Tetragonal CsKH2I4 from first principles

CsKH2I4 was built from CsRbH2Cl4 (I422) by replacing Cl by I, then replacing Rb by K.

Method
The geometry is from r2SCAN (our DFT code, 500 eV cutoff) under symmetry constraints. Single-point runs followed with the hybrid HSE06 (Quantum ESPRESSO). Values from PBEsol (our DFT code) follow a separate relaxation.

Computing times, on virtual CPUs of a shared AMD EPYC server
Method | k-points | One run
r2SCAN (our DFT code) | 5×5×5 | 58 s on 1 CPU
PBEsol (our DFT code) | 5×5×5 | 50 s on 1 CPU
MS2 (GPAW) | 5×5×5 | not given
M11-L (VASP) | 5×5×5 | not given
SOGGA11-X (VASP) | 3×3×3 | not given
HSE06 (Quantum ESPRESSO) | 3×3×3 | not given
HSE06+BSE (VASP) | 4×4×4 | not given
One run is the wall time to compute the 8-atom cell from scratch, at fixed geometry with those k-points, plus any analysis of its bands, orbitals and charges, which differs between methods. The time of a method with +BSE in its name includes its semilocal bands and screening, but not the run whose gap it borrows.

Spin-orbit coupling is left out of the properties listed below, though the crystal holds I. The formation energy's elemental references include the I2 molecule.

Structure
The crystal is tetragonal (I422). Its primitive cell in POSCAR format:
CsKH2I4
1.0
-4.1258 4.1258 4.6398
4.1258 -4.1258 4.6398
4.1258 4.1258 -4.6398
H I K Cs
2 4 1 1
Direct
0.75 0.25 0.5
0.25 0.75 0.5
0.914 0.414 0.828
0.414 0.586 0.5
0.586 0.086 0.172
0.086 0.914 0.5
0.5 0.5 0
0 0 0

Properties
Band gap (eV): r2SCAN gives 4.23, HSE06 gives 4.61, PBEsol gives 3.74
Formation energy (eV/atom): r2SCAN gives −0.992, PBEsol gives −0.935
Volume per atom (Å³): r2SCAN gives 39.49, PBEsol gives 37.61
Bulk modulus (GPa): PBEsol gives 10
Harmonic-mean electron mass (m_e): r2SCAN gives 0.717
Harmonic-mean hole mass (m_e): PBEsol gives 0.81

In r2SCAN the valence edge is mainly I p. LDA in the program VASP disagrees on the harmonic-mean electron mass, giving 0.306 m_e. M11-L in the program VASP disagrees on the harmonic-mean electron mass, giving 0.463 m_e. Excitons were added by the Bethe-Salpeter equation (HSE06+BSE, in VASP), on PBEsol bands moved rigidly to the gap of HSE06. In tests, such excitons' binding energies lay up to 35% above those of published calculations. The ions are held still. In a polar crystal their screening weakens the real binding, at times severalfold if it is well under 1 eV. The equation's k-mesh and limited bands can put its refractive index 5% off, or 10% near the absorption edge. HSE06's gap is often 1 to 3 eV too narrow in a wide-gap crystal, and about 1 eV in a thin film, which puts the excitons too low by as much, and an index up to 15% too high. In HSE06+BSE, the lowest direct exciton's binding energy is 0.72 eV, the lowest bright exciton's energy is 3.95 eV and the mean refractive index at 589 nm is 2.14. The binding energy counts from the smallest direct gap, and that exciton is dark or weak.

Stability
At 0 K, r2SCAN finds a vibration that is very soft or unstable, though local-orbital vdW-DF-cx in the program SIESTA finds no imaginary vibration at the zone centre.